Computed properties of La3PbN2 (I4/mmm)

La3PbN2 was built from La3SnO2 (I4/mmm) by replacing O by N, then replacing Sn by Pb.

Method
Structure relaxed by r2SCAN in the program VASP. Also run on that structure: the hybrid HSE06 (VASP). Relaxed separately: PBEsol (VASP) and the machine-learned potential PET-OMat-S.

Computing times, on virtual CPUs of a shared Intel Xeon server
Method | k-points | One run
r2SCAN (VASP) | 8×8×8 | 5.3 min on 2 CPUs
PBEsol (VASP) | 8×8×8 | 4 min on 1 CPU
revTPSS (VASP) | 8×8×8 | 18 min on 1 CPU
mBEEF (VASP) | 8×8×8 | 4.2 min on 2 CPUs
HSE06 (VASP) | 6×6×6 | 8.2 min on 12 CPUs
M06-SX (VASP) | 6×6×6 | 19 min on 12 CPUs
PET-OMat-S | n/a | under 1 s on 1 CPU
One run is the wall time to compute the 6-atom cell from scratch, at fixed geometry with those k-points, plus any analysis of its bands, orbitals and charges, which differs between methods. HSE06 (VASP) takes its exact exchange from every second k-point along each axis. M06-SX (VASP) takes its exact exchange from every second k-point along each axis.

HSE06 tends to make a metal's bands too wide and its moments too large, so a GGA is often nearer to measurement. The density of states is a broadened average over interpolated bands, and can be 20% or more from the value at the Fermi level itself.

Structure
The crystal is tetragonal, I4/mmm (No. 139), with a = 4.902 Å, c = 12.373 Å. Its sites are N 4e (0, 0, 0.1954); Pb 2b (0, 0, 1/2); La 2a (0, 0, 0), 4d (0, 1/2, 1/4).

Properties
Property | r2SCAN | HSE06 | PBEsol | PET-OMat-S
Formation energy (eV/atom) | −1.305 | n/a | −1.133 | −1.112
Volume per atom (Å³) | 24.78 | n/a | 23.95 | 24.88
Density of states at E_F (states/eV per atom) | 0.50 | 0.35 | 0.59 | n/a

It has no band gap in r2SCAN, and the states at the Fermi level are mainly Pb p, La d and N p. It has none in HSE06 or M06-SX either.

Stability
At 0 K, PET-OMat-S finds almost no stiffness against one strain.